Relaxed structures: Ag3Na5O4

One point defect at a time was put into Ag3Na5O4: Na vacancy (10-fold site); Na-on-Ag antisite (site 1 of 2). The perfect cell has 24 atoms. Its lattice was held, and the atoms relaxed.

A neutral Na vacancy (10-fold site) in Ag3Na5O4 (I4/mmm), 24-atom cell, spin-polarized, relaxed in PBE (Quantum ESPRESSO):
{"group": "P4/mmm", "cell": {"a": 6.891, "c": 8.357}, "sites": [["Ag", "1a", 0, 0, 0], ["Ag", "1d", 0.5, 0.5, 0.5], ["Ag", "2e", 0, 0.5, 0.5], ["Ag", "2f", 0, 0.5, 0], ["Na", "1c", 0.5, 0.5, 0], ["Na", "8r", 0.2442, 0.2442, 0.2614], ["O", "2g", 0, 0, 0.2385], ["O", "2h", 0.5, 0.5, 0.2577], ["O", "4i", 0, 0.5, 0.2497]]}

A neutral Na-on-Ag antisite (site 1 of 2) in Ag3Na5O4 (I4/mmm), 24-atom cell, relaxed in PBE (Quantum ESPRESSO):
{"group": "Pmmm", "cell": {"a": 6.891, "b": 6.891, "c": 8.357}, "sites": [["Ag", "1a", 0, 0, 0], ["Ag", "1b", 0.5, 0, 0], ["Ag", "1d", 0.5, 0, 0.5], ["Ag", "1e", 0, 0.5, 0], ["Ag", "1h", 0.5, 0.5, 0.5], ["Na", "8A", 0.2483, 0.2507, 0.2417], ["Na", "1c", 0, 0, 0.5], ["Na", "1f", 0.5, 0.5, 0], ["Na", "1g", 0, 0.5, 0.5], ["O", "2q", 0, 0, 0.2465], ["O", "2r", 0, 0.5, 0.244], ["O", "2s", 0.5, 0, 0.2492], ["O", "2t", 0.5, 0.5, 0.2572]]}
